Relaxed structures: TaNbC2

Films of TaNbC2 with (11-20) faces were cut to different thicknesses. Each has the bulk's composition, and bare surfaces. Indices refer to the conventional cell of the ordered crystal (R3m). The in-plane lattice was held at the bulk's, and all atoms relaxed.

The (11-20) surface of TaNbC2 (R3m), 4.6 Å film, relaxed in r2SCAN:
12
Lattice="5.701 -0.0047 0 -1.702 5.1268 0 0 0 16.097" pbc="T T F"
C -0.221 4.601 6.511
Nb 2.129 1.442 6.631
Ta 4.828 2.572 6.596
C 4.055 0.626 6.702
Ta 5.645 0.02 8.049
C 0.557 2.121 8.049
C 3.308 2.965 8.049
Nb 1.273 4.23 8.049
C 4.055 0.626 9.395
Nb 2.129 1.442 9.466
Ta 4.828 2.572 9.501
C -0.221 4.601 9.586

The (11-20) surface of TaNbC2 (R3m), 4.6 Å film, relaxed in PBEsol:
12
Lattice="5.6752 0 0 -1.6901 5.091 0 0 0 16.097" pbc="T T F"
C -0.212 4.577 6.508
Nb 2.114 1.455 6.636
Ta 4.816 2.555 6.6
C 4.026 0.618 6.732
Ta 5.63 0.015 8.049
C 0.567 2.103 8.049
C 3.287 2.929 8.049
Nb 1.27 4.201 8.049
C 4.026 0.618 9.365
Nb 2.114 1.455 9.461
Ta 4.816 2.555 9.497
C -0.212 4.577 9.589

The (11-20) surface of TaNbC2 (R3m), 6.2 Å film, relaxed in r2SCAN:
16
Lattice="5.701 -0.0047 0 -1.702 5.1268 0 0 0 17.6456" pbc="T T F"
C -0.22 4.567 6.482
Nb 2.165 1.441 6.575
C 4.039 0.597 6.733
Ta 4.797 2.586 6.709
Ta -0.012 0.036 7.902
C 0.573 2.119 8.029
C 3.236 2.994 7.979
Nb 1.297 4.213 8.057
Nb 2.148 1.649 9.589
C -0.278 4.682 9.616
C 4.087 0.43 9.667
Ta -0.863 2.599 9.744
Ta 5.648 0.023 10.937
C 3.188 3.16 10.912
Nb 1.314 4.005 11.071
C 0.631 2.003 11.163

The (11-20) surface of TaNbC2 (R3m), 6.2 Å film, relaxed in PBEsol:
16
Lattice="5.6752 0 0 -1.6901 5.091 0 0 0 17.6456" pbc="T T F"
C -0.206 4.546 6.49
Nb 2.141 1.454 6.582
Ta 4.786 2.567 6.714
C 4.003 0.596 6.766
Ta -0.007 0.027 7.927
C 0.589 2.101 8.041
C 3.222 2.967 7.995
Nb 1.289 4.182 8.064
Nb 2.134 1.636 9.581
C -0.256 4.646 9.605
C 4.067 0.421 9.65
Ta -0.852 2.572 9.719
Ta 5.631 0.022 10.932
C 3.158 3.142 10.88
Nb 1.296 4 11.063
C 0.639 2 11.155

The (11-20) surface of TaNbC2 (R3m), 7.7 Å film, relaxed in r2SCAN:
20
Lattice="5.701 -0.0047 0 -1.702 5.1268 0 0 0 19.1941" pbc="T T F"
C -0.241 4.59 6.467
Nb 2.15 1.428 6.557
C 4.042 0.605 6.712
Ta 4.792 2.581 6.666
Ta 5.687 0.021 7.985
C 0.588 2.118 7.999
C 3.264 2.982 8.019
Nb 1.287 4.226 8.043
C 4.09 0.414 9.597
Nb 2.116 1.637 9.597
Ta -0.842 2.561 9.597
C -0.258 4.658 9.597
Ta 5.687 0.021 11.209
C 0.588 2.118 11.195
C 3.264 2.982 11.175
Nb 1.287 4.226 11.151
C 4.042 0.605 12.482
Ta 4.792 2.581 12.528
Nb 2.15 1.428 12.637
C -0.241 4.59 12.727

The (11-20) surface of TaNbC2 (R3m), 7.7 Å film, relaxed in PBEsol:
20
Lattice="5.6752 0 0 -1.6901 5.091 0 0 0 19.1941" pbc="T T F"
C -0.23 4.571 6.482
Nb 2.128 1.442 6.567
Ta 4.782 2.565 6.678
C 4.007 0.606 6.751
Ta 5.665 0.018 8.006
C 0.603 2.1 8.014
C 3.245 2.955 8.035
Nb 1.28 4.193 8.053
C 4.067 0.409 9.597
Nb 2.104 1.628 9.597
Ta -0.831 2.535 9.597
C -0.239 4.625 9.597
Nb 1.28 4.193 11.141
Ta 5.665 0.018 11.188
C 0.603 2.1 11.18
C 3.245 2.955 11.159
C 4.007 0.606 12.443
Ta 4.782 2.565 12.516
Nb 2.128 1.442 12.628
C -0.23 4.571 12.712

The (11-20) surface of TaNbC2 (R3m), 9.3 Å film, relaxed in r2SCAN:
24
Lattice="5.701 -0.0047 0 -1.702 5.1268 0 0 0 20.7426" pbc="T T F"
Nb 2.137 1.44 6.545
C -0.217 4.571 6.468
C 4.026 0.605 6.724
Ta 4.789 2.584 6.683
Ta 5.682 0.035 7.935
C 0.576 2.129 8.015
C 3.25 2.987 7.997
Nb 1.281 4.217 8.049
C 4.097 0.417 9.637
Nb 2.132 1.642 9.568
C -0.255 4.644 9.581
Ta -0.836 2.553 9.671
C 3.246 2.981 11.105
Ta -1.687 5.116 11.071
C 0.596 2.081 11.162
Nb 1.281 4.206 11.174
C 4.101 0.424 12.746
Nb 2.132 1.654 12.693
C -0.275 4.692 12.728
Ta 4.831 2.599 12.808
C 3.175 3.169 14.018
Ta 5.64 0.02 14.06
Nb 1.286 4.003 14.198
C 0.634 2.007 14.274

The (11-20) surface of TaNbC2 (R3m), 9.3 Å film, relaxed in PBEsol:
24
Lattice="5.6752 0 0 -1.6901 5.091 0 0 0 20.7426" pbc="T T F"
C -0.211 4.557 6.489
Nb 2.114 1.449 6.56
Ta 4.78 2.567 6.698
C 3.992 0.608 6.766
Ta 5.661 0.032 7.973
C 0.593 2.11 8.032
C 3.235 2.962 8.023
Nb 1.276 4.186 8.063
C 4.072 0.411 9.636
Nb 2.117 1.632 9.575
C -0.235 4.614 9.586
Ta -0.83 2.531 9.664
C 3.227 2.957 11.106
Ta -1.675 5.076 11.079
C 0.61 2.068 11.156
Nb 1.272 4.178 11.168
C 4.08 0.416 12.72
Nb 2.121 1.641 12.679
C -0.252 4.656 12.71
Ta 4.816 2.577 12.77
Ta 5.625 0.022 14.044
C 3.147 3.154 13.976
Nb 1.269 3.995 14.182
C 0.634 2.011 14.254
